Relaxed structures: PtO2

Films of PtO2 were cut with (001), (110) or (111) faces. Each has the bulk's composition, and bare surfaces. The in-plane lattice was held at the bulk's, and all atoms relaxed.

The (001) surface of PtO2 (Pa-3), 12.3 Å film, relaxed in r2SCAN (VASP):
30
Lattice="4.9322 0 0 0 4.9322 0 0 0 24.3495" pbc="T T F"
O 4.001 1.432 6.387
O 3.397 3.898 6.387
Pt 2.596 2.341 7.252
Pt 4.802 4.807 7.252
O 1.714 0.657 7.931
O 0.753 3.123 7.931
O 4.247 0.69 9.029
O 3.151 3.156 9.029
Pt 0.007 2.457 9.688
Pt 2.459 4.923 9.688
O 1.649 1.64 10.513
O 0.818 4.106 10.513
O 4.155 1.697 11.401
O 3.243 4.163 11.401
Pt 0 0 12.175
Pt 2.466 2.466 12.175
O 1.689 0.769 12.948
O 0.777 3.235 12.948
O 4.115 0.826 13.836
O 3.284 3.292 13.836
Pt 2.474 0.009 14.661
Pt 4.925 2.475 14.661
O 1.781 1.777 15.321
O 0.685 4.243 15.321
O 4.18 1.809 16.419
O 3.219 4.275 16.419
Pt 0.13 0.125 17.097
Pt 2.336 2.591 17.097
O 1.535 1.034 17.962
O 0.931 3.5 17.962

The (001) surface of PtO2 (Pa-3), 12.3 Å film, relaxed in PBEsol (VASP):
30
Lattice="4.9125 0 0 0 4.9125 0 0 0 24.3495" pbc="T T F"
O 4 1.38 6.414
O 3.369 3.836 6.414
Pt 2.576 2.286 7.26
Pt 4.792 4.743 7.26
O 1.709 0.613 7.932
O 0.747 3.07 7.932
O 4.236 0.663 9.063
O 3.133 3.119 9.063
Pt 0.001 2.435 9.699
Pt 2.455 4.891 9.699
O 1.633 1.609 10.53
O 0.824 4.065 10.53
O 4.146 1.701 11.416
O 3.223 4.158 11.416
Pt 0 0 12.175
Pt 2.456 2.456 12.175
O 1.69 0.755 12.934
O 0.766 3.211 12.934
O 4.089 0.847 13.819
O 3.28 3.303 13.819
Pt 2.457 0.022 14.651
Pt 4.912 2.478 14.651
O 1.78 1.793 15.287
O 0.676 4.249 15.287
O 4.165 1.843 16.417
O 3.204 4.299 16.417
Pt 0.12 0.17 17.089
Pt 2.336 2.626 17.089
O 1.544 1.077 17.935
O 0.912 3.533 17.935

The (110) surface of PtO2 (Pa-3), 10.4 Å film, relaxed in r2SCAN (VASP):
36
Lattice="4.9322 0 0 0 6.9752 0 0 0 23.0017" pbc="T T F"
O 0.834 2.01 6.478
O 3.41 2.112 7.118
O 1.597 4.702 7.06
Pt 4.916 3.649 7.21
Pt 4.873 0.581 7.254
O 4.017 5.356 7.543
O 1.81 0.046 7.968
Pt 2.426 5.27 8.758
Pt 2.49 1.733 8.879
O 0.743 2.728 8.872
O 4.073 0.499 8.998
O 3.256 3.512 9.453
O 0.711 5.246 9.856
O 1.73 1.061 10.646
Pt 0.006 3.501 10.605
O 3.275 5.841 10.606
Pt 0.019 6.967 10.681
O 4.201 1.748 11.341
O 1.735 3.483 11.661
Pt 2.485 5.239 12.32
Pt 2.473 1.731 12.396
O 4.197 4.171 12.356
O 0.809 6.365 12.395
O 3.177 6.961 13.145
O 0.79 1.719 13.548
O 1.607 4.732 14.004
O 3.209 2.503 14.129
Pt 0.024 3.498 14.122
Pt 4.892 6.936 14.243
O 4.276 5.185 15.033
O 1.551 6.851 15.459
Pt 2.407 4.65 15.748
Pt 2.45 1.583 15.791
O 4.063 0.53 15.942
O 0.944 3.119 15.884
O 3.3 3.221 16.524

The (110) surface of PtO2 (Pa-3), 10.4 Å film, relaxed in PBEsol (VASP):
36
Lattice="4.9125 0 0 0 6.9473 0 0 0 23.0017" pbc="T T F"
O 0.818 2.067 6.437
O 3.392 2.136 7.129
O 1.574 4.714 7.072
Pt 4.879 3.676 7.186
Pt 4.86 0.651 7.272
O 3.973 5.347 7.542
O 1.8 0.073 7.969
Pt 2.407 5.262 8.774
Pt 2.477 1.738 8.906
O 0.744 2.709 8.903
O 4.052 0.493 9.01
O 3.275 3.505 9.425
O 0.695 5.229 9.849
O 1.752 1.013 10.647
Pt 0.014 3.487 10.609
O 3.267 5.792 10.603
Pt 0.01 6.942 10.681
O 4.223 1.748 11.386
O 1.767 3.463 11.616
Pt 2.466 5.216 12.321
Pt 2.47 1.724 12.392
O 4.208 4.197 12.355
O 0.811 6.366 12.399
O 3.151 6.929 13.153
O 0.819 1.705 13.576
O 1.595 4.717 13.992
O 3.2 2.502 14.099
Pt 0.021 3.472 14.096
Pt 4.864 6.896 14.228
O 4.257 5.137 15.033
O 1.516 6.81 15.459
Pt 2.404 4.56 15.73
Pt 2.423 1.534 15.816
O 4.03 0.497 15.93
O 0.936 3.074 15.873
O 3.274 3.144 16.564

The (111) surface of PtO2 (Pa-3), 8.5 Å film, relaxed in r2SCAN (VASP):
36
Lattice="6.9752 0 0 -3.4876 6.0407 0 0 0 20.6285" pbc="T T F"
O 2.831 0.411 6.474
O 5.203 2.246 6.474
O 2.428 3.383 6.474
O 0 0 7.246
O 0 4.027 7.17
Pt -0.097 2.023 7.46
Pt 3.488 2.014 7.458
Pt 1.784 4.946 7.46
Pt -1.687 5.113 7.46
O 4.579 0.598 8.448
O 1.716 1.777 8.448
O 4.168 3.666 8.448
O -0.643 2.389 9.349
O 1.74 4.289 9.349
O -1.097 5.403 9.349
O 0 0 10.049
Pt 1.744 1.007 10.314
Pt 5.231 1.007 10.314
Pt 0 4.027 10.314
Pt 3.488 4.027 10.314
O 3.488 2.014 10.58
O 1.097 2.651 11.28
O -1.74 3.765 11.28
O 0.643 5.665 11.28
O 1.772 0.237 12.18
O 5.884 1.416 12.18
O 2.807 4.388 12.18
Pt 0 0 13.171
Pt 1.687 2.941 13.168
Pt -1.784 3.109 13.168
Pt 0.097 6.031 13.168
O 3.488 2.014 13.382
O 0 4.027 13.459
O 0.656 1.602 14.154
O -2.428 4.671 14.154
O 1.772 5.808 14.154

The (111) surface of PtO2 (Pa-3), 8.5 Å film, relaxed in PBEsol (VASP):
36
Lattice="6.9473 0 0 -3.4736 6.0165 0 0 0 20.6285" pbc="T T F"
O 2.831 0.406 6.487
O 5.18 2.249 6.487
O 2.409 3.362 6.487
O 0 0 7.232
O 0 4.011 7.158
Pt -0.091 2.015 7.457
Pt 3.474 2.006 7.471
Pt 1.774 4.93 7.457
Pt -1.684 5.088 7.457
O 4.579 0.598 8.446
O 1.702 1.752 8.446
O 4.14 3.666 8.446
O -0.658 2.391 9.357
O 1.732 4.251 9.357
O -1.074 5.391 9.357
O 0 0 10.035
Pt 1.737 1.003 10.314
Pt 5.21 1.003 10.314
Pt 0 4.011 10.314
Pt 3.474 4.011 10.314
O 3.474 2.006 10.594
O 1.074 2.631 11.271
O -1.732 3.771 11.271
O 0.658 5.631 11.271
O 1.772 0.253 12.183
O 5.842 1.408 12.183
O 2.807 4.356 12.183
Pt 0 0 13.157
Pt 1.684 2.934 13.172
Pt -1.774 3.092 13.172
Pt 0.091 6.008 13.172
O 3.474 2.006 13.396
O 0 4.011 13.471
O 0.642 1.6 14.142
O -2.409 4.66 14.142
O 1.767 5.773 14.142
